Magnetic moments of KCaVO4 (Cmcm)

The starting structure is that of KSrVO4 (Pnma), with Sr replaced by Ca.

Method
VASP relaxed the atoms and the lattice in PBE+U, with PBE PAW potentials (O, K_sv, Ca_pv, V_pv), a 520 eV cutoff, Gaussian smearing of 0.05 eV, U = 3.25 eV on V d and 3×4×2 k-points along the computed cell's own vectors. r2SCAN was run once at that geometry, with no U, from the same starting spins. The spins are collinear and spin–orbit coupling is left out, so no moment has an orbital part. An atom's moment is the part within a sphere round it, so the atoms' moments needn't add up to the cell's.

Computing times, on virtual CPUs of a shared server
Method | k-points | Work | Runs | Total CPU time
PBE+U (VASP) | 3×4×2 | 1 cell of 28 atoms, relaxed | 4 | 3.8 h
r2SCAN (VASP) | 3×4×2 | 1 cell of 28 atoms, fixed geometry | 1 | 85 min
A total includes any relaxation, mostly from another method's geometry, and further runs for band edges, spin states, other properties or references, whose cells and meshes can differ.

The atoms moved far, or the cell changed much in shape, as it relaxed. So its bonds may not be those of the starting structure. The PBE+U formation energy is against the pure elements, each relaxed by the same method but with no U on V. It includes the fitted corrections of Wang et al. (2021) that the Materials Project uses: −0.687 eV for each O and −1.700 eV for each V. In a test on known compounds, such values lay typically 0.05 eV per atom from measured enthalpies, and over 0.18 in one case of ten. It doesn't show whether the crystal is stable against other compounds.

Structure
The crystal is orthorhombic (Cmcm). Its 28-atom cell in fractional coordinates:
a, b, c = 7.628, 5.941, 9.764 Å; α, β, γ = 90°, 90°, 90°
O 0.75 0.9945 0.6944
O 0.25 0.4945 0.3056
O 0.25 0.5055 0.8056
O 0.75 0.0055 0.1944
O 0.25 0.0055 0.3056
O 0.75 0.5055 0.6944
O 0.75 0.4945 0.1944
O 0.25 0.9945 0.8056
O 0.4279 0.25 0.5189
O 0.5721 0.75 0.4811
O 0.9279 0.25 0.9811
O 0.0721 0.75 0.0189
O 0.9279 0.75 0.4811
O 0.0721 0.25 0.5189
O 0.4279 0.75 0.0189
O 0.5721 0.25 0.9811
K 0.75 0.25 0.433
K 0.25 0.75 0.567
K 0.25 0.25 0.067
K 0.75 0.75 0.933
Ca 0.5 0.25 0.75
Ca 0.5 0.75 0.25
Ca 0 0.25 0.75
Ca 0 0.75 0.25
V 0.25 0.25 0.4109
V 0.75 0.75 0.5891
V 0.75 0.25 0.0891
V 0.25 0.75 0.9109

Spin moments in μB, in the same order of atoms:
PBE+U: 0.00 0.00 0.00 0.00 0.00 0.00 0.00 0.00 0.00 0.00 0.00 0.00 0.00 0.00 0.00 0.00 0.00 0.00 0.00 0.00 0.00 0.00 0.00 0.00 0.00 0.00 0.00 0.00
r2SCAN: 0.00 0.00 0.00 0.00 0.00 0.00 0.00 0.00 0.00 0.00 0.00 0.00 0.00 0.00 0.00 0.00 0.00 0.00 0.00 0.00 0.00 0.00 0.00 0.00 0.00 0.00 0.00 0.00

Results
Net spin moment of the 28-atom cell: PBE+U gives 0.00 μB, r2SCAN gives 0.00 μB
Formation energy: PBE+U gives −2.778 eV/atom
Volume: PBE+U gives 15.80 Å³ per atom

In PBE+U the state given has no atom with a moment of 0.1 μB or more, and a gap at the computed k-points. Its spins started with sizes of 3 μB on V. The crystal was first relaxed from a start with parallel spins, and two other patterns of signs were then tried at that geometry. Both ended with much the same moments as the first. An order that wasn't tried may lie lower. The relaxation kept the symmetry of the atoms and their starting spins. Any distortions of under 0.02 Å were then averaged out. The crystal started in the space group Pnma and ended in Cmcm.